Relaxed structures: La5Ru2Ga

In La5Ru2Ga, one La atom in 20 (site 1 of 3) was replaced by Ca, Y or Lu. All runs used one cell of 32 atoms, in which the atoms and the lattice relaxed.

Ca substituting for La (site 1 of 3) in La5Ru2Ga (Fmmm), 1 in 20, relaxed in PBEsol:
{"group": "C2/m", "cell": {"a": 11.034, "b": 13.753, "c": 11.035, "beta": 90.12}, "sites": [["Ca", "2a", 0, 0, 0], ["Ga", "4g", 0, 0.2485, 0], ["Ga", "4h", 0, 0.2499, 0.5], ["La", "2b", 0, 0.5, 0], ["La", "2c", 0, 0, 0.5], ["La", "2d", 0, 0.5, 0.5], ["La", "8j", 0.083, 0.1334, 0.2462], ["La", "8j", 0.0841, 0.3646, 0.7491], ["La", "8j", 0.2449, 0.1333, 0.9179], ["La", "8j", 0.2492, 0.3644, 0.4152], ["Ru", "4i", 0.1101, 0.5, 0.2487], ["Ru", "4i", 0.1177, 0, 0.7442], ["Ru", "4i", 0.2441, 0.5, 0.8826], ["Ru", "4i", 0.2487, 0, 0.3899]]}

Ca substituting for La (site 1 of 3) in La5Ru2Ga (Fmmm), 1 in 20, relaxed in r2SCAN:
{"group": "C2/m", "cell": {"a": 11.192, "b": 14.134, "c": 11.184, "beta": 90.25}, "sites": [["Ca", "2a", 0, 0, 0], ["Ga", "4g", 0, 0.2476, 0], ["Ga", "4h", 0, 0.2503, 0.5], ["La", "2b", 0, 0.5, 0], ["La", "2c", 0, 0, 0.5], ["La", "2d", 0, 0.5, 0.5], ["La", "8j", 0.0809, 0.1312, 0.2462], ["La", "8j", 0.0826, 0.3664, 0.7492], ["La", "8j", 0.2446, 0.131, 0.92], ["La", "8j", 0.249, 0.3664, 0.4167], ["Ru", "4i", 0.1073, 0.5, 0.2484], ["Ru", "4i", 0.1162, 0, 0.7439], ["Ru", "4i", 0.2434, 0.5, 0.884], ["Ru", "4i", 0.2487, 0, 0.3927]]}

Ca substituting for La (site 1 of 3) in La5Ru2Ga (Fmmm), 1 in 20, relaxed in HSE06:
{"group": "C2/m", "cell": {"a": 11.193, "b": 14.225, "c": 11.187, "beta": 90.2}, "sites": [["Ca", "2a", 0, 0, 0], ["Ga", "4g", 0, 0.2477, 0], ["Ga", "4h", 0, 0.2504, 0.5], ["La", "2b", 0, 0.5, 0], ["La", "2c", 0, 0, 0.5], ["La", "2d", 0, 0.5, 0.5], ["La", "8j", 0.0799, 0.1304, 0.2462], ["La", "8j", 0.083, 0.3676, 0.7489], ["La", "8j", 0.2446, 0.1303, 0.9203], ["La", "8j", 0.2487, 0.3673, 0.4168], ["Ru", "4i", 0.1053, 0.5, 0.2485], ["Ru", "4i", 0.1157, 0, 0.7421], ["Ru", "4i", 0.2416, 0.5, 0.8852], ["Ru", "4i", 0.2485, 0, 0.3948]]}

Y substituting for La (site 1 of 3) in La5Ru2Ga (Fmmm), 1 in 20, relaxed in PBEsol:
{"group": "C2/m", "cell": {"a": 11.024, "b": 13.725, "c": 11.032, "beta": 90.19}, "sites": [["Ga", "4g", 0, 0.2465, 0], ["Ga", "4h", 0, 0.2503, 0.5], ["La", "2b", 0, 0.5, 0], ["La", "2c", 0, 0, 0.5], ["La", "2d", 0, 0.5, 0.5], ["La", "8j", 0.083, 0.1347, 0.248], ["La", "8j", 0.0843, 0.3646, 0.7493], ["La", "8j", 0.2465, 0.1345, 0.9175], ["La", "8j", 0.2494, 0.3645, 0.415], ["Ru", "4i", 0.1108, 0.5, 0.2482], ["Ru", "4i", 0.1148, 0, 0.7513], ["Ru", "4i", 0.2491, 0, 0.3893], ["Ru", "4i", 0.2494, 0, 0.1149], ["Y", "2a", 0, 0, 0]]}

Y substituting for La (site 1 of 3) in La5Ru2Ga (Fmmm), 1 in 20, relaxed in r2SCAN:
{"group": "C2/m", "cell": {"a": 11.196, "b": 14.09, "c": 11.194, "beta": 90.33}, "sites": [["Ga", "4g", 0, 0.2459, 0], ["Ga", "4h", 0, 0.2502, 0.5], ["La", "2b", 0, 0.5, 0], ["La", "2c", 0, 0, 0.5], ["La", "2d", 0, 0.5, 0.5], ["La", "8j", 0.0817, 0.1324, 0.2479], ["La", "8j", 0.0827, 0.3665, 0.7492], ["La", "8j", 0.2459, 0.1321, 0.919], ["La", "8j", 0.2491, 0.3668, 0.4167], ["Ru", "4i", 0.1074, 0.5, 0.2478], ["Ru", "4i", 0.1121, 0, 0.7515], ["Ru", "4i", 0.2493, 0, 0.3922], ["Ru", "4i", 0.2495, 0, 0.1124], ["Y", "2a", 0, 0, 0]]}

Y substituting for La (site 1 of 3) in La5Ru2Ga (Fmmm), 1 in 20, relaxed in HSE06:
{"group": "C2/m", "cell": {"a": 11.182, "b": 14.213, "c": 11.193, "beta": 90.27}, "sites": [["Ga", "4g", 0, 0.246, 0], ["Ga", "4h", 0, 0.2504, 0.5], ["La", "2b", 0, 0.5, 0], ["La", "2c", 0, 0, 0.5], ["La", "2d", 0, 0.5, 0.5], ["La", "8j", 0.0806, 0.1313, 0.2476], ["La", "8j", 0.0822, 0.3678, 0.7489], ["La", "8j", 0.2457, 0.1311, 0.9195], ["La", "8j", 0.2491, 0.3679, 0.4175], ["Ru", "4i", 0.1056, 0.5, 0.2473], ["Ru", "4i", 0.1106, 0, 0.7517], ["Ru", "4i", 0.2491, 0, 0.3943], ["Ru", "4i", 0.2498, 0, 0.1111], ["Y", "2a", 0, 0, 0]]}

Lu substituting for La (site 1 of 3) in La5Ru2Ga (Fmmm), 1 in 20, relaxed in PBEsol:
{"group": "C2/m", "cell": {"a": 11.012, "b": 13.742, "c": 11.018, "beta": 90.21}, "sites": [["Ga", "4g", 0, 0.2466, 0], ["Ga", "4h", 0, 0.2504, 0.5], ["La", "2b", 0, 0.5, 0], ["La", "2c", 0, 0, 0.5], ["La", "2d", 0, 0.5, 0.5], ["La", "8j", 0.0824, 0.1345, 0.2465], ["La", "8j", 0.0847, 0.365, 0.749], ["La", "8j", 0.2445, 0.1342, 0.9183], ["La", "8j", 0.2494, 0.3648, 0.4145], ["Lu", "2a", 0, 0, 0], ["Ru", "4i", 0.1102, 0.5, 0.2473], ["Ru", "4i", 0.1143, 0, 0.7535], ["Ru", "4i", 0.2471, 0, 0.115], ["Ru", "4i", 0.2485, 0, 0.3904]]}

Lu substituting for La (site 1 of 3) in La5Ru2Ga (Fmmm), 1 in 20, relaxed in r2SCAN:
{"group": "C2/m", "cell": {"a": 11.179, "b": 14.11, "c": 11.178, "beta": 90.33}, "sites": [["Ga", "4g", 0, 0.2463, 0], ["Ga", "4h", 0, 0.2505, 0.5], ["La", "2b", 0, 0.5, 0], ["La", "2c", 0, 0, 0.5], ["La", "2d", 0, 0.5, 0.5], ["La", "8j", 0.0811, 0.1324, 0.2461], ["La", "8j", 0.083, 0.367, 0.749], ["La", "8j", 0.2436, 0.1319, 0.9198], ["La", "8j", 0.2493, 0.3669, 0.4162], ["Lu", "2a", 0, 0, 0], ["Ru", "4i", 0.1066, 0.5, 0.2467], ["Ru", "4i", 0.1112, 0, 0.7543], ["Ru", "4i", 0.2465, 0, 0.1124], ["Ru", "4i", 0.2485, 0, 0.3936]]}

Lu substituting for La (site 1 of 3) in La5Ru2Ga (Fmmm), 1 in 20, relaxed in HSE06:
{"group": "C2/m", "cell": {"a": 11.175, "b": 14.223, "c": 11.182, "beta": 90.3}, "sites": [["Ga", "4g", 0, 0.2463, 0], ["Ga", "4h", 0, 0.251, 0.5], ["La", "2b", 0, 0.5, 0], ["La", "2c", 0, 0, 0.5], ["La", "2d", 0, 0.5, 0.5], ["La", "8j", 0.0804, 0.1315, 0.2462], ["La", "8j", 0.0827, 0.3681, 0.749], ["La", "8j", 0.2442, 0.131, 0.9198], ["La", "8j", 0.2494, 0.3681, 0.4172], ["Lu", "2a", 0, 0, 0], ["Ru", "4i", 0.1051, 0.5, 0.2465], ["Ru", "4i", 0.1101, 0, 0.7538], ["Ru", "4i", 0.2475, 0, 0.1113], ["Ru", "4i", 0.2484, 0, 0.3953]]}
